Relaxed structures from a DFT study of P on Se's site in ZnSe (F-43m)

They can include metastable forms and reference structures, such as a clean host or a free molecule. Learned potentials proposed many of the starting structures, and made any amorphous part.

A periodic cell (PSe26Zn27, charge -1), relaxed in r2SCAN:
54
Lattice="-8.4998 0 8.4998 0 8.4998 8.4998 -8.4998 8.4998 0" pbc="T T T"
Zn -5.668 2.838 2.842
Zn -8.509 5.689 2.848
Zn -11.318 8.497 2.85
Se -7.072 7.09 4.248
Se -4.25 4.253 4.259
Se -9.914 9.924 4.257
Zn -8.505 2.839 5.701
Zn -11.333 5.665 5.677
Zn -5.686 5.675 5.673
Zn -14.161 8.497 5.697
Zn -8.506 8.494 5.656
Zn -11.337 11.328 5.676
Se -7.063 4.238 7.1
Se -9.912 7.073 7.096
Se -4.249 7.081 7.09
Se -12.757 9.927 7.098
Se -7.085 9.914 7.083
Se -9.917 12.751 7.089
Zn -11.308 2.838 8.507
Zn -8.501 5.645 8.507
Zn -14.16 5.69 8.498
Zn -11.352 8.498 8.498
Zn -5.668 8.505 8.505
Zn -8.501 11.338 8.506
Zn -11.335 14.173 8.522
Zn -16.908 8.6 8.609
Zn -14.264 11.243 8.605
Se -9.907 4.239 9.95
Se -12.755 7.088 9.933
Se -7.081 7.075 9.927
P -15.588 9.927 9.921
Se -9.922 9.914 9.923
Se -4.245 9.911 9.928
Se -12.76 12.743 9.908
Se -7.084 12.754 9.924
Se -9.915 15.588 9.915
Zn -14.268 8.603 11.233
Zn -11.336 5.675 11.325
Zn -8.501 8.504 11.342
Zn -16.907 11.237 11.252
Zn -11.358 11.342 11.344
Zn -14.165 14.148 11.347
Se -12.762 9.896 12.743
Se -9.92 7.081 12.759
Se -7.081 9.913 12.766
Se -15.6 12.739 12.752
Se -9.916 12.74 12.758
Se -12.752 15.575 12.759
Zn -14.161 11.34 14.15
Zn -11.337 8.526 14.172
Zn -16.984 14.176 14.174
Se -9.907 9.893 15.602
Se -12.747 12.738 15.594
Se -15.596 15.59 15.6

A periodic cell (PSe26Zn27, charge +1), relaxed in r2SCAN:
54
Lattice="-8.4998 0 8.4998 0 8.4998 8.4998 -8.4998 8.4998 0" pbc="T T T"
Zn -11.32 8.47 2.866
Zn -5.723 8.564 3.017
Zn -3.201 6.046 3.092
Zn -8.168 10.996 3.316
Se -4.23 4.213 4.192
Se -7.175 7.114 4.243
Se -9.941 9.81 4.412
Zn -5.64 5.712 5.559
Zn -5.669 0.014 5.673
Zn -11.32 5.664 5.704
Zn -11.337 11.351 5.724
Zn -8.511 14.174 5.73
Zn -8.529 8.426 5.845
Zn -5.598 11.367 5.841
Se -7.039 4.275 6.881
Se -4.258 7.087 7.028
Se -12.801 9.95 7.117
Se -7.064 9.891 7.147
Se -9.927 12.757 7.111
Se -9.927 6.981 7.24
Zn -8.566 0.108 8.474
Zn -5.794 2.891 8.48
Zn -8.349 5.546 8.466
Zn -2.866 5.695 8.485
Zn -5.634 8.468 8.53
Zn -11.34 8.563 8.499
Zn -8.507 11.332 8.506
Zn -5.727 14.17 8.495
P -16.066 10.38 9.622
Se -9.258 3.587 9.766
Se -7.06 7.026 9.928
Se -12.922 7.246 9.902
Se -9.929 9.93 9.926
Se -4.192 9.889 9.922
Se -12.793 12.762 9.869
Se -7.103 12.754 9.917
Se -9.943 15.617 9.873
Zn -8.476 8.507 11.267
Zn -5.67 11.311 11.258
Zn -11.359 11.394 11.279
Zn -8.556 14.192 11.273
Zn -14.13 14.154 11.363
Se -9.877 7.066 12.709
Se -7.057 9.892 12.693
Se -9.948 12.781 12.708
Se -12.781 10.008 12.754
Se -12.74 15.568 12.799
Se -15.487 12.773 12.907
Zn -8.501 11.338 14.035
Zn -11.376 8.479 14.074
Se -9.938 9.873 15.384
Se -15.611 15.637 15.612
Se -12.65 12.761 15.73
Zn -11.213 11.192 16.959

A periodic cell (PSe26Zn27, charge +1, atomic moments summing to 1.4 μB), relaxed in r2SCAN:
54
Lattice="-8.4998 0 8.4998 0 8.4998 8.4998 -8.4998 8.4998 0" pbc="T T T"
Zn -8.493 5.686 2.833
Se -4.25 4.25 4.246
Se -7.066 7.094 4.237
Se -9.913 9.909 4.25
Zn -8.497 2.842 5.666
Zn -2.832 2.856 5.663
Zn -11.329 5.668 5.667
Zn -5.666 5.676 5.664
Zn -8.494 8.498 5.664
Zn -2.832 8.497 5.665
Se -7.072 4.231 7.094
Se -9.912 7.072 7.084
Se -4.25 7.076 7.088
Se -12.746 9.909 7.083
Se -7.08 9.911 7.081
Se -9.907 12.749 7.089
Zn -8.448 0.126 8.542
Zn -11.33 2.842 8.5
Zn -14.163 5.686 8.504
Zn -8.498 5.662 8.5
Zn -2.83 5.677 8.495
Zn -11.332 8.498 8.504
Zn -5.669 8.509 8.504
Zn -14.224 11.258 8.54
Zn -8.489 11.333 8.506
Se -9.902 4.229 9.925
Se -12.759 7.094 9.929
Se -7.081 7.073 9.915
P -15.573 9.908 9.924
Se -9.914 9.911 9.916
Se -4.245 9.912 9.916
Se -12.76 12.726 9.909
Se -7.08 12.752 9.917
Se -9.897 15.598 9.907
Zn -11.333 5.676 11.331
Zn -5.668 5.662 11.329
Zn -8.492 8.508 11.326
Zn -2.832 8.5 11.329
Zn -14.216 8.618 11.284
Zn -16.951 11.258 11.274
Zn -11.332 11.338 11.333
Zn -5.669 11.335 11.327
Se -9.909 7.076 12.747
Se -15.587 12.726 12.737
Se -9.911 12.749 12.744
Se -12.748 15.569 12.748
Se -12.739 9.907 12.756
Se -7.08 9.912 12.751
Zn -8.499 5.676 14.165
Zn -5.666 8.5 14.162
Zn -14.162 11.339 14.164
Se -9.922 9.909 15.576
Se -12.751 12.749 15.585
Se -15.588 15.596 15.598

A periodic cell (PSe26Zn27, atomic moments summing to 0.7 μB), relaxed in r2SCAN:
54
Lattice="-8.4998 0 8.4998 0 8.4998 8.4998 -8.4998 8.4998 0" pbc="T T T"
Zn -8.507 5.68 2.844
Zn -2.839 5.678 2.839
Zn -11.319 8.501 2.838
Se -9.899 9.92 4.241
Se -4.253 4.239 4.258
Se -7.074 7.08 4.252
Zn -8.511 2.836 5.693
Zn -2.837 2.838 5.674
Zn -11.333 5.667 5.676
Zn -5.675 5.676 5.674
Zn -14.171 8.503 5.689
Zn -8.498 8.502 5.661
Se -7.079 4.243 7.098
Se -9.918 7.085 7.09
Se -4.249 7.075 7.089
Se -12.772 9.923 7.112
Se -7.079 9.91 7.088
Se -9.917 12.738 7.092
Zn -11.314 2.836 8.503
Zn -14.162 5.681 8.501
Zn -8.508 5.667 8.507
Zn -11.351 8.503 8.51
Zn -5.665 8.503 8.508
Zn -8.497 11.33 8.51
Zn -11.334 14.175 8.511
Zn -16.912 8.59 8.59
Zn -14.274 11.296 8.604
Se -9.908 4.239 9.939
Se -12.758 7.082 9.936
Se -7.084 7.076 9.926
P -15.585 9.899 9.924
Se -9.922 9.911 9.927
Se -4.244 9.911 9.923
Se -12.758 12.739 9.917
Se -7.083 12.747 9.924
Se -9.912 15.58 9.913
Zn -16.901 11.292 11.247
Zn -8.503 8.505 11.343
Zn -14.257 8.588 11.255
Zn -11.352 11.335 11.348
Zn -5.671 11.332 11.337
Zn -14.16 14.167 11.347
Se -12.758 9.89 12.748
Se -9.919 7.076 12.761
Se -7.087 9.912 12.764
Se -15.588 12.74 12.753
Se -9.919 12.74 12.759
Se -12.746 15.584 12.763
Zn -11.334 8.521 14.175
Zn -14.157 11.334 14.156
Zn -16.996 14.174 14.174
Se -9.908 9.89 15.602
Se -12.747 12.738 15.591
Se -15.594 15.579 15.595

A periodic cell (PSe63Zn64, charge -1), relaxed in r2SCAN:
128
Lattice="-11.333 0 11.333 0 11.333 11.333 -11.333 11.333 0" pbc="T T T"
Zn -5.658 2.835 2.834
Zn -8.5 5.677 2.833
Zn -11.333 8.527 2.833
Zn -14.14 11.332 2.834
Se -9.904 9.919 4.242
Se -12.744 12.76 4.244
Se -4.247 4.252 4.255
Se -7.079 7.086 4.253
Zn -11.333 11.333 5.638
Zn -8.5 2.835 5.675
Zn -11.336 5.67 5.672
Zn -5.669 5.668 5.664
Zn -14.164 8.5 5.665
Zn -8.511 8.512 5.654
Zn -16.997 11.331 5.672
Zn -14.156 14.158 5.656
Se -7.079 4.253 7.086
Se -9.91 7.081 7.082
Se -4.25 7.082 7.083
Se -12.744 9.915 7.083
Se -7.08 9.911 7.078
Se -9.918 12.746 7.083
Se -15.583 12.753 7.084
Se -12.754 15.585 7.08
Zn -11.33 2.83 8.531
Zn -14.162 5.661 8.504
Zn -8.511 5.658 8.509
Zn -2.832 5.668 8.501
Zn -17 8.5 8.502
Zn -11.335 8.494 8.498
Zn -5.669 8.505 8.499
Zn -19.834 11.334 8.531
Zn -14.169 11.331 8.495
Zn -8.5 11.334 8.49
Zn -17.011 14.158 8.511
Zn -11.333 14.168 8.49
Se -9.9 4.242 9.924
Se -12.743 7.075 9.923
Se -7.079 7.079 9.911
Se -15.582 9.915 9.92
Se -9.915 9.912 9.915
Se -4.246 9.911 9.912
Se -12.751 12.748 9.915
Se -7.081 12.746 9.915
Se -18.421 12.761 9.924
Se -15.586 15.586 9.912
Se -9.916 15.582 9.915
Se -12.754 18.419 9.914
Zn -14.137 2.831 11.337
Zn -11.331 5.636 11.338
Zn -16.993 5.67 11.331
Zn -19.832 8.527 11.332
Zn -14.168 8.494 11.331
Zn -8.5 8.492 11.333
Zn -17.026 11.333 11.332
Zn -11.336 11.331 11.33
Zn -5.658 11.334 11.333
Zn -14.174 14.168 11.332
Zn -8.497 14.17 11.33
Zn -17.011 16.991 11.343
Zn -11.333 17.01 11.332
Zn -14.156 19.846 11.344
Zn -22.568 11.433 11.433
Zn -19.936 14.067 11.434
Se -7.081 9.912 12.75
Se -15.582 12.746 12.747
Se -9.916 12.747 12.75
Se -18.423 15.572 12.733
Se -12.75 15.583 12.749
Se -15.583 18.414 12.744
Se -9.917 18.414 12.749
Se -12.742 21.253 12.737
Se -12.743 4.239 12.768
Se -15.582 7.08 12.757
Se -9.916 7.08 12.751
Se -18.423 9.92 12.761
Se -12.751 9.912 12.751
P -21.249 12.744 12.752
Se -4.25 12.746 12.754
Se -7.081 15.582 12.751
Zn -19.93 11.431 14.067
Zn -22.565 14.066 14.068
Zn -14.156 5.657 14.156
Zn -17.011 8.513 14.154
Zn -11.334 8.492 14.166
Zn -14.175 11.335 14.166
Zn -8.497 11.331 14.169
Zn -17.029 14.164 14.163
Zn -11.336 14.17 14.169
Zn -19.835 16.97 14.165
Zn -14.172 17.003 14.169
Zn -16.997 19.828 14.169
Se -12.755 7.078 15.588
Se -15.587 9.91 15.586
Se -9.917 9.912 15.585
Se -18.423 12.732 15.576
Se -12.751 12.746 15.584
Se -7.081 12.748 15.585
Se -21.266 15.574 15.578
Se -15.585 15.574 15.578
Se -9.915 15.582 15.585
Se -18.421 18.409 15.58
Se -12.745 18.413 15.58
Se -15.583 21.249 15.582
Zn -14.166 8.504 16.998
Zn -17.011 11.345 16.987
Zn -11.334 11.335 17.009
Zn -19.835 14.164 16.969
Zn -14.171 14.169 17.004
Zn -22.657 16.991 16.989
Zn -17.002 16.996 16.998
Zn -19.831 19.829 17.003
Se -12.754 9.911 18.421
Se -15.583 12.74 18.416
Se -9.914 12.746 18.417
Se -18.42 15.572 18.413
Se -12.743 15.572 18.42
Se -21.255 18.414 18.417
Se -15.581 18.409 18.418
Se -18.42 21.249 18.42
Zn -14.157 11.346 19.843
Zn -16.995 14.169 19.829
Zn -19.83 17.003 19.827
Zn -22.656 19.845 19.843
Se -12.743 12.732 21.258
Se -15.579 15.573 21.256
Se -18.419 18.412 21.253
Se -21.263 21.251 21.258

A periodic cell (PSe63Zn64, atomic moments summing to 0.7 μB), relaxed in r2SCAN:
128
Lattice="-11.333 0 11.333 0 11.333 11.333 -11.333 11.333 0" pbc="T T T"
Zn -8.501 5.673 2.832
Zn -11.331 8.519 2.832
Zn -14.144 11.334 2.825
Se -4.246 4.244 4.25
Se -9.903 9.916 4.245
Se -12.715 12.758 4.219
Se -7.08 7.079 4.253
Zn -11.325 11.333 5.648
Zn -14.149 14.163 5.649
Zn -11.336 5.669 5.669
Zn -5.667 5.667 5.667
Zn -14.163 8.503 5.664
Zn -8.502 8.507 5.66
Se -7.085 4.245 7.087
Se -9.914 7.081 7.083
Se -4.25 7.079 7.083
Se -12.747 9.919 7.081
Se -7.08 9.911 7.081
Se -15.583 12.75 7.084
Se -9.915 12.746 7.081
Se -12.747 15.577 7.08
Zn -11.341 2.83 8.517
Zn -5.685 2.831 8.517
Zn -14.166 5.667 8.501
Zn -8.505 5.668 8.505
Zn -2.834 5.666 8.499
Zn -17.002 8.503 8.503
Zn -11.331 8.503 8.498
Zn -5.667 8.505 8.499
Zn -19.841 11.334 8.52
Zn -14.164 11.335 8.503
Zn -8.497 11.336 8.495
Zn -11.326 14.166 8.498
Se -9.915 4.247 9.922
Se -12.751 7.087 9.916
Se -7.082 7.08 9.916
Se -15.587 9.92 9.92
Se -9.915 9.917 9.915
Se -4.248 9.91 9.914
Se -7.081 12.748 9.915
Se -18.45 12.758 9.95
Se -12.748 12.75 9.918
Se -15.586 15.577 9.918
Se -9.914 15.583 9.917
Se -12.753 18.411 9.913
Zn -14.148 2.829 11.327
Zn -16.996 5.668 11.331
Zn -11.337 5.666 11.332
Zn -5.673 5.666 11.337
Zn -19.834 8.519 11.334
Zn -14.169 8.504 11.335
Zn -8.5 8.502 11.333
Zn -2.826 8.508 11.335
Zn -17.021 11.335 11.341
Zn -11.332 11.335 11.334
Zn -5.661 11.336 11.33
Zn -14.168 14.167 11.339
Zn -8.498 14.169 11.331
Zn -11.332 17.005 11.333
Zn -22.579 11.422 11.412
Zn -19.943 14.132 11.436
Se -7.081 9.917 12.749
Se -18.422 15.576 12.749
Se -7.083 15.583 12.748
Se -15.582 18.413 12.748
Se -9.916 18.413 12.75
Se -12.74 21.25 12.736
Se -12.743 4.244 12.753
Se -15.583 7.081 12.753
Se -9.915 7.083 12.751
Se -18.424 9.917 12.763
Se -12.751 9.917 12.752
P -21.249 12.722 12.75
Se -15.585 12.747 12.75
Se -4.247 12.746 12.751
Se -9.916 12.75 12.75
Se -12.748 15.583 12.751
Zn -19.919 11.42 14.085
Zn -22.558 14.131 14.064
Zn -14.161 5.666 14.163
Zn -17.007 8.508 14.164
Zn -11.333 8.503 14.166
Zn -5.664 8.504 14.165
Zn -14.172 11.336 14.169
Zn -8.501 11.335 14.165
Zn -17.017 14.162 14.173
Zn -11.335 14.169 14.168
Zn -5.665 14.167 14.16
Zn -19.829 16.998 14.17
Zn -14.168 17.001 14.169
Se -12.75 7.08 15.585
Se -15.584 9.911 15.586
Se -9.917 9.917 15.585
Se -18.421 12.731 15.579
Se -12.751 12.749 15.585
Se -7.085 12.75 15.582
Se -21.249 15.578 15.581
Se -15.585 15.579 15.582
Se -9.918 15.584 15.582
Se -18.413 18.419 15.585
Se -12.746 18.416 15.58
Se -15.578 21.253 15.581
Zn -11.328 5.667 16.994
Zn -14.166 8.505 16.999
Zn -8.501 8.504 17.002
Zn -17.005 11.34 16.994
Zn -11.336 11.337 17.005
Zn -5.669 11.335 16.996
Zn -19.824 14.163 16.984
Zn -14.17 14.168 17.003
Zn -8.507 14.167 17.001
Zn -16.999 17 17
Se -12.752 9.911 18.418
Se -15.582 12.742 18.416
Se -9.917 12.747 18.419
Se -18.414 15.579 18.416
Se -12.749 15.579 18.418
Se -21.25 18.413 18.417
Se -15.582 18.418 18.417
Se -18.417 21.253 18.421
Zn -11.331 8.507 19.838
Zn -14.161 11.34 19.838
Zn -16.995 14.168 19.83
Zn -19.829 17.001 19.83
Se -12.744 12.73 21.254
Se -15.579 15.578 21.252
Se -18.418 18.415 21.253
Se -21.262 21.248 21.255

A periodic cell (PSe26Zn27, net moment 1 μB), relaxed in HSE06:
54
Lattice="-8.4998 0 8.4998 0 8.4998 8.4998 -8.4998 8.4998 0" pbc="T T T"
Zn -8.505 5.675 2.843
Zn -2.833 5.668 2.845
Zn -11.321 8.498 2.824
Se -9.876 9.922 4.217
Se -4.25 4.233 4.258
Se -7.07 7.069 4.258
Zn -2.836 2.843 5.673
Zn -11.333 5.666 5.677
Zn -5.662 5.668 5.676
Zn -0.009 5.668 5.672
Zn -14.183 8.498 5.686
Zn -8.485 8.498 5.661
Zn -2.834 8.509 5.674
Se -7.097 4.251 7.095
Se -9.926 7.106 7.082
Se -4.249 7.075 7.091
Se -12.793 9.923 7.134
Se -7.08 9.91 7.09
Se -9.92 12.732 7.092
Zn -11.321 2.828 8.494
Zn -14.163 5.676 8.504
Zn -8.514 5.687 8.497
Zn -2.838 5.668 8.502
Zn -11.35 8.497 8.525
Zn -5.666 8.501 8.508
Zn -8.495 11.329 8.514
Zn -5.765 2.868 8.596
Zn -16.938 8.552 8.56
Se -9.908 4.246 9.917
Se -12.756 7.074 9.944
Se -7.085 7.077 9.925
P -15.584 9.85 9.925
Se -9.922 9.911 9.927
Se -4.244 9.913 9.921
Se -12.758 12.746 9.938
Se -7.082 12.75 9.925
Se -9.914 15.573 9.908
Zn -8.403 2.867 11.255
Zn -8.502 8.502 11.342
Zn -14.231 8.553 11.29
Zn -5.674 11.328 11.335
Zn -11.345 11.326 11.354
Zn -14.155 14.19 11.352
Se -9.919 7.074 12.759
Se -12.756 9.89 12.753
Se -7.088 9.912 12.765
Se -9.919 12.744 12.758
Se -15.568 12.752 12.755
Se -12.737 15.603 12.77
Zn -14.154 11.326 14.165
Zn -8.517 11.328 14.185
Se -9.91 9.889 15.598
Se -12.75 12.742 15.592
Se -15.598 15.57 15.591

A periodic cell (PSe26Zn27, charge -1), relaxed in HSE06:
54
Lattice="-8.4998 0 8.4998 0 8.4998 8.4998 -8.4998 8.4998 0" pbc="T T T"
Zn -5.668 2.838 2.842
Zn -8.509 5.689 2.848
Zn -11.318 8.497 2.85
Se -7.072 7.09 4.248
Se -4.25 4.253 4.259
Se -9.914 9.924 4.257
Zn -8.505 2.839 5.701
Zn -11.333 5.665 5.677
Zn -5.686 5.675 5.673
Zn -14.161 8.497 5.697
Zn -8.506 8.494 5.656
Zn -11.337 11.328 5.676
Se -7.063 4.238 7.1
Se -9.912 7.073 7.096
Se -4.249 7.081 7.09
Se -12.757 9.927 7.098
Se -7.085 9.914 7.083
Se -9.917 12.751 7.089
Zn -11.308 2.838 8.507
Zn -8.501 5.645 8.507
Zn -14.16 5.69 8.498
Zn -11.352 8.498 8.498
Zn -5.668 8.505 8.505
Zn -8.501 11.338 8.506
Zn -11.335 14.173 8.522
Zn -16.908 8.6 8.609
Zn -14.264 11.243 8.605
Se -9.907 4.239 9.95
Se -12.755 7.088 9.933
Se -7.081 7.075 9.927
P -15.588 9.927 9.921
Se -9.922 9.914 9.923
Se -4.245 9.911 9.928
Se -12.76 12.743 9.908
Se -7.084 12.754 9.924
Se -9.915 15.588 9.915
Zn -14.268 8.603 11.233
Zn -11.336 5.675 11.325
Zn -8.501 8.504 11.342
Zn -16.907 11.237 11.252
Zn -11.358 11.342 11.344
Zn -14.165 14.148 11.347
Se -12.762 9.896 12.743
Se -9.92 7.081 12.759
Se -7.081 9.913 12.766
Se -15.6 12.739 12.752
Se -9.916 12.74 12.758
Se -12.752 15.575 12.759
Zn -14.161 11.34 14.15
Zn -11.337 8.526 14.172
Zn -16.984 14.176 14.174
Se -9.907 9.893 15.602
Se -12.747 12.738 15.594
Se -15.596 15.59 15.6

A periodic cell (PSe26Zn27, net moment 1 μB), relaxed in HSE06:
54
Lattice="-8.4998 0 8.4998 0 8.4998 8.4998 -8.4998 8.4998 0" pbc="T T T"
Zn -8.504 5.674 2.842
Zn -2.839 5.668 2.846
Zn -11.314 8.509 2.826
Se -9.87 9.935 4.213
Se -4.256 4.233 4.262
Se -7.075 7.079 4.25
Zn -11.334 5.669 5.676
Zn -5.67 5.674 5.67
Zn -0.01 5.668 5.679
Zn -8.489 8.507 5.657
Zn -2.838 8.503 5.677
Zn -11.33 11.334 5.669
Se -7.106 4.25 7.092
Se -9.922 7.102 7.079
Se -4.254 7.071 7.095
Se -12.788 9.911 7.13
Se -7.08 9.913 7.088
Se -9.922 12.731 7.098
Zn -11.321 2.831 8.495
Zn -14.162 5.671 8.504
Zn -8.517 5.691 8.504
Zn -11.341 8.493 8.526
Zn -5.667 8.505 8.507
Zn -16.92 8.561 8.547
Zn -8.495 11.328 8.514
Zn -11.331 14.174 8.509
Zn -5.726 2.874 8.554
Se -9.919 4.256 9.917
Se -12.753 7.072 9.935
Se -7.084 7.083 9.926
P -15.598 9.86 9.942
Se -9.92 9.911 9.93
Se -4.245 9.914 9.921
Se -12.755 12.745 9.945
Se -7.084 12.747 9.925
Se -9.904 15.583 9.912
Zn -8.388 2.874 11.239
Zn -8.506 8.499 11.345
Zn -14.221 8.557 11.274
Zn -5.674 11.329 11.334
Zn -11.342 11.32 11.362
Zn -14.162 14.192 11.356
Se -9.922 7.073 12.762
Se -12.756 9.889 12.757
Se -7.088 9.911 12.761
Se -9.919 12.747 12.758
Se -15.57 12.76 12.767
Se -12.732 15.602 12.762
Zn -5.683 8.493 14.178
Zn -14.153 11.33 14.165
Zn -8.523 11.322 14.179
Se -9.914 9.89 15.596
Se -12.745 12.745 15.59
Se -15.589 15.568 15.589

A periodic cell (PSe26Zn27, charge +1, net moment 2 μB), relaxed in HSE06:
54
Lattice="-8.4998 0 8.4998 0 8.4998 8.4998 -8.4998 8.4998 0" pbc="T T T"
Zn -8.479 5.695 2.826
Zn -2.833 5.676 2.841
Zn -8.513 11.288 2.825
Se -4.25 4.242 4.246
Se -7.056 7.1 4.242
Se -9.92 9.885 4.258
Zn -2.831 2.87 5.666
Zn -11.329 5.669 5.666
Zn -5.656 5.674 5.665
Zn -0.009 5.678 5.669
Zn -8.485 8.49 5.681
Zn -2.83 8.476 5.668
Zn -5.658 11.339 5.681
Se -7.081 4.221 7.087
Se -9.906 7.064 7.09
Se -4.251 7.072 7.092
Se -12.739 9.883 7.075
Se -7.079 9.912 7.083
Se -9.906 12.742 7.091
Zn -8.507 0.124 8.478
Zn -14.17 5.694 8.516
Zn -8.492 5.661 8.506
Zn -2.827 5.677 8.487
Zn -11.314 8.491 8.512
Zn -5.67 8.509 8.505
Zn -14.176 11.288 8.474
Zn -8.486 11.332 8.51
Zn -2.854 11.347 8.493
Se -9.907 4.219 9.917
Se -12.756 7.102 9.939
Se -7.081 7.073 9.914
P -15.561 9.883 9.939
Se -9.912 9.913 9.918
Se -4.246 9.913 9.915
Se -12.764 12.708 9.911
Se -7.078 12.755 9.918
Se -9.892 15.613 9.903
Zn -5.677 5.659 11.321
Zn -8.492 8.508 11.326
Zn -2.852 8.495 11.326
Zn -14.159 8.607 11.344
Zn -11.315 11.338 11.339
Zn -5.671 11.334 11.324
Se -9.906 7.073 12.745
Se -7.082 9.913 12.749
Se -15.585 12.712 12.736
Se -9.904 12.773 12.73
Se -12.756 15.555 12.738
Se -12.718 9.921 12.778
Zn -5.67 8.493 14.142
Zn -8.504 11.348 14.142
Se -9.94 9.934 15.556
Se -12.764 12.772 15.591
Se -15.591 15.609 15.6

A periodic cell (PSe26Zn27, net moment 1 μB), relaxed in DD-RSH-CAM:
54
Lattice="-8.4998 0 8.4998 0 8.4998 8.4998 -8.4998 8.4998 0" pbc="T T T"
Zn -8.505 5.674 2.842
Zn -2.832 5.663 2.847
Zn -11.317 8.5 2.823
Se -9.866 9.931 4.207
Se -4.248 4.233 4.26
Se -7.069 7.066 4.261
Zn -11.333 5.667 5.677
Zn -5.66 5.663 5.678
Zn -0.011 5.662 5.671
Zn -14.183 8.5 5.689
Zn -8.485 8.5 5.659
Zn -2.834 8.505 5.675
Zn -11.336 11.332 5.674
Se -7.106 4.256 7.094
Se -9.931 7.115 7.08
Se -4.249 7.074 7.091
Se -12.803 9.932 7.144
Se -7.081 9.911 7.089
Se -9.922 12.731 7.089
Zn -14.164 5.675 8.505
Zn -8.518 5.694 8.494
Zn -2.838 5.662 8.501
Zn -16.954 8.53 8.543
Zn -11.353 8.5 8.525
Zn -5.666 8.5 8.508
Zn -8.496 11.33 8.513
Zn -5.762 2.89 8.591
Se -9.909 4.251 9.91
Se -12.753 7.072 9.945
Se -7.085 7.078 9.925
P -15.584 9.829 9.925
Se -9.921 9.912 9.927
Se -4.245 9.914 9.922
Se -12.758 12.751 9.944
Se -7.083 12.751 9.925
Se -9.917 15.571 9.906
Zn -8.407 2.889 11.26
Zn -14.214 8.531 11.307
Zn -8.502 8.501 11.343
Zn -5.673 11.329 11.336
Zn -11.344 11.323 11.354
Zn -14.15 14.197 11.356
Se -9.919 7.074 12.759
Se -12.755 9.89 12.754
Se -7.087 9.913 12.764
Se -9.919 12.745 12.757
Se -15.561 12.756 12.757
Se -12.733 15.613 12.773
Zn -14.153 11.323 14.168
Zn -8.518 11.325 14.182
Se -9.911 9.89 15.597
Se -12.749 12.742 15.593
Se -15.599 15.566 15.587
Zn -11.322 11.324 16.995

A periodic cell (PSe26Zn27, charge -1), relaxed in DD-RSH-CAM:
54
Lattice="-8.4998 0 8.4998 0 8.4998 8.4998 -8.4998 8.4998 0" pbc="T T T"
Zn -5.668 2.839 2.842
Zn -8.507 5.688 2.847
Zn -11.317 8.496 2.848
Se -4.251 4.251 4.258
Se -7.071 7.084 4.255
Se -9.921 9.926 4.261
Zn -8.503 2.838 5.701
Zn -11.332 5.664 5.677
Zn -5.679 5.673 5.672
Zn -14.163 8.5 5.697
Zn -8.505 8.497 5.654
Zn -11.335 11.334 5.675
Se -7.065 4.247 7.095
Se -9.912 7.077 7.095
Se -4.251 7.083 7.087
Se -12.747 9.928 7.092
Se -7.084 9.912 7.088
Se -9.918 12.752 7.093
Zn -11.309 2.839 8.508
Zn -8.503 5.644 8.509
Zn -14.161 5.688 8.501
Zn -11.352 8.498 8.502
Zn -5.666 8.503 8.508
Zn -8.501 11.339 8.506
Zn -11.336 14.174 8.516
Zn -16.915 8.589 8.597
Zn -14.254 11.25 8.593
Se -9.913 4.244 9.946
Se -12.752 7.084 9.937
Se -7.084 7.076 9.926
P -15.587 9.923 9.924
Se -9.921 9.915 9.923
Se -4.246 9.915 9.928
Se -12.752 12.745 9.906
Se -7.084 12.753 9.924
Se -9.916 15.582 9.913
Zn -14.257 8.59 11.248
Zn -11.334 5.673 11.331
Zn -8.502 8.504 11.341
Zn -16.917 11.248 11.261
Zn -11.357 11.339 11.343
Zn -14.164 14.146 11.344
Se -9.919 7.083 12.76
Se -12.756 9.897 12.751
Se -7.083 9.914 12.763
Se -15.601 12.747 12.757
Se -9.913 12.738 12.758
Se -12.753 15.577 12.761
Zn -14.165 11.338 14.15
Zn -11.336 8.519 14.172
Zn -16.993 14.173 14.174
Se -9.913 9.896 15.597
Se -12.751 12.738 15.594
Se -15.597 15.581 15.594

A periodic cell (PSe26Zn27, net moment 1 μB), relaxed in DD-RSH-CAM:
54
Lattice="-8.4998 0 8.4998 0 8.4998 8.4998 -8.4998 8.4998 0" pbc="T T T"
Zn -5.663 5.667 0.005
Zn -8.503 5.673 2.841
Zn -11.311 8.51 2.825
Zn -2.84 5.663 2.851
Se -9.861 9.943 4.202
Se -4.255 4.231 4.268
Se -7.075 7.078 4.252
Zn -11.333 5.671 5.675
Zn -5.671 5.668 5.671
Zn -8.489 8.509 5.654
Zn -2.839 8.496 5.679
Zn -11.33 11.325 5.668
Zn -8.515 14.162 5.68
Se -7.115 4.253 7.09
Se -9.924 7.11 7.077
Se -4.254 7.066 7.095
Se -12.794 9.918 7.136
Se -7.081 9.913 7.09
Se -9.929 12.73 7.098
Zn -11.323 2.828 8.496
Zn -5.721 2.892 8.548
Zn -8.519 5.697 8.502
Zn -16.934 8.541 8.525
Zn -11.342 8.495 8.527
Zn -5.665 8.503 8.506
Zn -8.496 11.329 8.512
Zn -11.332 14.17 8.511
Se -9.923 4.263 9.911
Se -12.748 7.067 9.934
Se -7.084 7.086 9.926
Se -9.918 9.913 9.928
Se -4.247 9.915 9.923
Se -7.085 12.747 9.925
Se -9.903 15.584 9.91
P -15.606 9.842 9.95
Se -12.755 12.746 9.951
Zn -8.392 2.901 11.245
Zn -14.201 8.537 11.29
Zn -8.507 8.498 11.346
Zn -5.673 11.33 11.335
Zn -5.659 5.698 11.358
Zn -11.339 11.317 11.361
Se -9.923 7.072 12.763
Se -12.753 9.891 12.76
Se -7.087 9.912 12.759
Se -9.919 12.748 12.756
Se -15.562 12.769 12.772
Se -12.73 15.609 12.763
Zn -5.683 8.495 14.178
Zn -14.153 11.328 14.169
Zn -8.523 11.32 14.175
Se -9.917 9.892 15.593
Se -12.744 12.746 15.589
Se -15.586 15.562 15.582
